Relaxed structures: YRu4Sn6

In YRu4Sn6, every Sn atom was replaced by Si or Pb. Each began in the structure of YRu4Sn6, and the atoms and the lattice relaxed within its symmetry.

YRu4Sn6 (I-42m), relaxed in r2SCAN (VASP):
{"group": "I-42m", "cell": {"a": 6.872, "c": 9.812}, "sites": [["Ru", "8i", 0.1744, 0.1744, 0.5772], ["Sn", "4c", 0, 0.5, 0], ["Sn", "8i", 0.1742, 0.1742, 0.2936], ["Y", "2a", 0, 0, 0]]}

YRu4Sn6 (I-42m), relaxed in PBEsol (VASP):
{"group": "I-42m", "cell": {"a": 6.821, "c": 9.768}, "sites": [["Ru", "8i", 0.173, 0.173, 0.5767], ["Sn", "4c", 0, 0.5, 0], ["Sn", "8i", 0.1755, 0.1755, 0.293], ["Y", "2a", 0, 0, 0]]}

YRu4Si6 (I-42m), relaxed in PBEsol (VASP):
{"group": "I-42m", "cell": {"a": 6.287, "c": 8.827}, "sites": [["Ru", "8i", 0.173, 0.173, 0.5884], ["Si", "4c", 0, 0.5, 0], ["Si", "8i", 0.1829, 0.1829, 0.3036], ["Y", "2a", 0, 0, 0]]}

YRu4Pb6 (I-42m), relaxed in PBEsol (VASP):
{"group": "I-42m", "cell": {"a": 6.986, "c": 10.036}, "sites": [["Pb", "4c", 0, 0.5, 0], ["Pb", "8i", 0.1747, 0.1747, 0.2897], ["Ru", "8i", 0.1715, 0.1715, 0.5733], ["Y", "2a", 0, 0, 0]]}

YRu4Pb6 (I-42m), held on the lattice of YRu4Sn6, relaxed in r2SCAN (VASP):
{"group": "I-42m", "cell": {"a": 6.873, "c": 9.812}, "sites": [["Pb", "4c", 0, 0.5, 0], ["Pb", "8i", 0.1738, 0.1738, 0.2895], ["Ru", "8i", 0.1736, 0.1736, 0.5733], ["Y", "2a", 0, 0, 0]]}

YRu4Pb6 (I-42m), held on the lattice of YRu4Sn6, relaxed in PBEsol (VASP):
{"group": "I-42m", "cell": {"a": 6.821, "c": 9.768}, "sites": [["Pb", "4c", 0, 0.5, 0], ["Pb", "8i", 0.1752, 0.1752, 0.289], ["Ru", "8i", 0.1719, 0.1719, 0.5732], ["Y", "2a", 0, 0, 0]]}
